Monoclinic Co2CdZnO4 from first principles

This crystal was built from Mg2CdZnO4 (Cm; itself made from ZnO by substitution) by replacing Mg by Co.

PBE: plane-wave DFT, gave the structure
PET-OMat-S: machine-learned potential, relaxed for itself

Computing times, on virtual CPUs of a shared Intel Xeon (Granite Rapids) server
Method | k-points | One run
PBE | 11×7×11 | 1.9 min on 12 CPUs
PET-OMat-S | n/a | under 1 s on 1 CPU
One run is the wall time to compute the 8-atom cell from scratch, at fixed geometry with those k-points, plus any analysis of its bands, orbitals and charges, which differs between methods.

PBE often misses the gap of magnetic compounds like this one. Bulk Co2CdZnO4 was computed with parallel spins. At its relaxed geometry under PBE, the lower of two antiparallel starts ends about 55 meV per magnetic atom lower, so the moment, gap and stability given are not the ground state's.

Property | Method and value
Formation energy (eV/atom) | PBE gives −0.867
Spin moment per atom (μB) | PBE gives 0.76
Volume per atom (Å³) | PBE gives 13.13, PET-OMat-S gives 13.41
Bulk modulus (GPa) | PET-OMat-S gives 116

At 0 K, PET-OMat-S finds no imaginary vibration in a supercell of 16 atoms.

The crystal is monoclinic (Cm). Its primitive cell in JSON:
{"lattice_angstrom": [[0.0, -3.3212, 0.0], [2.7571, 0.0, -5.0848], [3.4511, -1.6606, 5.1105]], "species": ["O", "O", "O", "O", "Co", "Co", "Zn", "Cd"], "fractional": [[0.0782, 0.5677, 0.8436], [0.8137, 0.526, 0.3727], [0.5621, 0.125, 0.8758], [0.2934, 0.0351, 0.4132], [0.2558, 0.413, 0.4883], [0.7419, 0.9218, 0.5161], [0.0, 0.3366, 0.9999], [0.4942, 0.8354, 0.0116]]}